Trigonal LiCaGaAs2 from first principles

The starting structure is that of CaCd2As2 (P-3m1), with Cd replaced by equal parts of Li and Ga in one ordered arrangement.

Structure relaxed by PBEsol in the program Quantum ESPRESSO. Also run on that structure: the hybrid r2SCAN0 (VASP). Relaxed separately: the machine-learned potential SevenNet-l3i5+D3(BJ) and r2SCAN (GPAW).

Computing times, on virtual CPUs of a shared server
Method | k-points | One run
PBEsol (Quantum ESPRESSO) | 7×7×4 | 4.5 min on 1 CPU
r2SCAN (GPAW) | 7×7×4 | not given
r2SCAN0 (VASP) | 4×4×2 | not given
SevenNet-l3i5+D3(BJ) | n/a | under 1 s on 1 CPU
One run is the wall time to compute the 5-atom cell from scratch, at fixed geometry with those k-points, plus any analysis of its bands, orbitals and charges, which differs between methods.

Trigonal, P3m1 (No. 156), with a = 4.158 Å, c = 6.948 Å
Li 1b (1/3, 2/3, 0.637)
Ca 1a (0, 0, 0.971)
Ga 1c (2/3, 1/3, 0.396)
As 1b (1/3, 2/3, 0.253), 1c (2/3, 1/3, 0.744)

At 0 K, PBEsol finds no imaginary vibration at the zone centre.

Property | PBEsol | r2SCAN0 | SevenNet-l3i5+D3(BJ) | r2SCAN
Band gap (eV) | 0.00 | 1.14 | n/a | 0.00
Formation energy (eV/atom) | −0.763 | n/a | −0.795 | −0.907
Volume per atom (Å³) | 20.80 | n/a | 20.50 | 21.35
Bulk modulus (GPa) | n/a | n/a | 48 | n/a
Highest TO phonon at Γ (cm⁻¹) | 380 | n/a | 362 | n/a

It has no band gap in PBEsol.